Tetragonal V2MoRh from first principles

This crystal was built from V2MoRu (P4/mmm) by replacing Ru by Rh.

We optimised the atoms and lattice with plane-wave r2SCAN in our DFT code, keeping the symmetry. We then ran RPA@r2SCAN (VASP) on the result. For comparison we relaxed it with the hybrid HSE06 (our DFT code) and PBEsol (our DFT code).

Computing times, on virtual CPUs of a shared AMD EPYC server
Method | k-points | One run
r2SCAN (our DFT code) | 9×9×12 | 33 s on 1 CPU
r2SCAN (VASP) | 9×9×12 | not given
PBEsol (our DFT code) | 9×9×12 | 24 s on 1 CPU
MS-B86bl (VASP) | 9×9×12 | not given
r2SCAN+SOC (our DFT code) | 9×9×12 | 70 s on 2 CPUs
HSE12s (our DFT code) | 7×7×10 | 51 s on 2 CPUs
HSE06 (our DFT code) | 7×7×10 | 47 s on 2 CPUs
RPA@r2SCAN (VASP) | n/a | not given
One run is the wall time to compute the 4-atom cell from scratch, at fixed geometry with those k-points, plus any analysis of its bands, orbitals and charges, which differs between methods. The RPA's time for a cell covers about twenty starts of its program, on the primitive cell and several k-meshes, which count as one run.

A machine-learned potential finds that this structure, once disturbed, distorts and gains at least 9 meV per atom. The RPA's numerical error is about 5 meV per atom in a crystal with a clear gap and 15 in one without, or at times three times that, so it doesn't resolve smaller differences. The Fermi velocity is from interpolated bands, which at times puts it 10 to 20% too low. HSE06 tends to make a metal's bands too wide and its moments too large, so a GGA is often nearer to measurement. The density of states is a broadened average over interpolated bands, and can be 20% or more from the value at the Fermi level itself.

The crystal is tetragonal (P4/mmm). Its primitive cell in extended XYZ format, in Å:
4
Lattice="4.2466 0 0 0 4.2466 0 0 0 3.0745" pbc="T T T"
V 0 2.123 1.537
V 2.123 0 1.537
Mo 0 0 0
Rh 2.123 2.123 0

At 0 K, PBEsol finds no imaginary vibration at the zone centre.

Property | Method and value
Formation energy (eV/atom) | r2SCAN gives −0.257, HSE06 gives −0.293, PBEsol gives −0.233, RPA@r2SCAN gives −0.261
Volume per atom (Å³) | r2SCAN gives 13.86, HSE06 gives 13.67, PBEsol gives 13.61
Bulk modulus (GPa) | PBEsol gives 250
Density of states at E_F (states/eV per atom) | r2SCAN gives 1.11, HSE06 gives 0.87, PBEsol gives 1.15
Shear modulus (GPa) | PBEsol gives 91
Debye temperature from elasticity (K) | PBEsol gives 442
Highest phonon at Γ (cm⁻¹) | HSE06 gives 281, PBEsol gives 282
Mean Fermi velocity (10⁵ m/s) | r2SCAN gives 3.1, HSE06 gives 3.6, PBEsol gives 3.0

It has no band gap in r2SCAN, and the states at the Fermi level are mainly V d and Rh d. It has none in HSE12s or HSE06 either.